Magnetic moments of Cs4CuNiF8 (P4/mmm)

The starting structure is that of K2CuF4 (I4/mcm), with the Cu on one of its sites replaced by Ni, and K replaced by Cs.

Method
VASP relaxed the atoms and the lattice in PBE+U, with PBE PAW potentials (F, Ni_pv, Cu, Cs_sv), a 520 eV cutoff, Gaussian smearing of 0.05 eV, U = 6.2 eV on Ni d and 4×4×4 k-points along the computed cell's own vectors. r2SCAN was run once at that geometry, with no U, from the same starting spins. The spins are collinear and spin–orbit coupling is left out, so no moment has an orbital part. An atom's moment is the part within a sphere round it, so the atoms' moments needn't add up to the cell's. In a test, such moments on V to Ni lay typically 0.2 to 0.4 μB from measured ordered moments. In a test, a search of spin orders like the one below ended with antiparallel spins for three in four known antiferromagnets, and with parallel ones for seven in eight ferromagnets.

Computing times, on virtual CPUs of a shared Intel Xeon server
Method | k-points | Work | Runs | Total CPU time
PBE+U (VASP) | 4×4×4 | 1 cell of 28 atoms, relaxed | 8 | 22 h
r2SCAN (VASP) | 4×4×4 | 1 cell of 28 atoms, fixed geometry | 1 | 4.2 h
A total includes any relaxation, mostly from another method's geometry, and further runs for band edges, spin states, other properties or references, whose cells and meshes can differ.

A machine-learned potential finds that the relaxed structure, once disturbed, distorts and gains about 10 meV per atom or more. The PBE+U formation energy is against the pure elements, each relaxed by the same method but with no U on Ni. It includes the fitted corrections of Wang et al. (2021) that the Materials Project uses: −0.462 eV for each F and −2.541 eV for each Ni. In a test on known compounds, such values lay typically 0.05 eV per atom from measured enthalpies, and over 0.18 in one case of ten. It doesn't show whether the crystal is stable against other compounds.

Results
Net spin moment of the 28-atom cell: PBE+U gives 6.00 μB, r2SCAN gives 6.00 μB
Formation energy: PBE+U gives −2.608 eV/atom
Volume: PBE+U gives 19.57 Å³ per atom

In PBE+U the state given has parallel spins, and a gap at the computed k-points. Its spins started with sizes of 1 μB on Ni and 1 μB on Cu. The crystal was first relaxed from a start with parallel spins, and two other patterns of signs were then tried at that geometry. The first state is the one given. The nearest other had antiparallel spins that don't cancel, with a net moment of 2.00 μB for this cell, and lay within 1 meV per atom of Cu or Ni of it, above or below. So small a difference leaves the true order open. The relaxation kept the symmetry of the atoms and their starting spins. Any distortions of under 0.02 Å were then averaged out. The crystal started in the space group I4/mcm and ended in P4/mmm.

Structure
The crystal is tetragonal (P4/mmm). Its 28-atom cell in fractional coordinates:
a, b, c = 6.112, 6.112, 15.288 Å; α, β, γ = 101.53°, 78.47°, 90°
F 0.1831 0.8169 0.6337
F 0.5 0.5 0.5
F 0.068 0.432 0.8639
F 0 0.5 0.5
F 0.25 0.25 0
F 0.8169 0.1831 0.3663
F 0.568 0.932 0.8639
F 0.932 0.568 0.1361
F 0.3169 0.6831 0.3663
F 0.5 0 0.5
F 0.75 0.75 0
F 0.432 0.068 0.1361
F 0.25 0.75 0
F 0.6831 0.3169 0.6337
F 0.75 0.25 0
F 0 0 0.5
Ni 0.5 0 0
Ni 0 0.5 0
Cu 0.75 0.25 0.5
Cu 0.25 0.75 0.5
Cs 0.4264 0.5736 0.1471
Cs 0.5736 0.4264 0.8529
Cs 0.9264 0.0736 0.1471
Cs 0.0736 0.9264 0.8529
Cs 0.3221 0.1779 0.3558
Cs 0.6779 0.8221 0.6442
Cs 0.1779 0.3221 0.6442
Cs 0.8221 0.6779 0.3558

Spin moments in μB, in the same order of atoms:
PBE+U: 0.06 0.08 0.02 0.08 0.04 0.06 0.02 0.02 0.06 0.08 0.04 0.02 0.04 0.06 0.04 0.08 1.85 1.85 0.71 0.71 0.00 0.00 0.00 0.00 0.00 0.00 0.00 0.00
r2SCAN: 0.06 0.05 0.04 0.05 0.06 0.06 0.04 0.04 0.06 0.05 0.06 0.04 0.06 0.06 0.06 0.05 1.78 1.78 0.77 0.77 0.00 0.00 0.00 0.00 0.00 0.00 0.00 0.00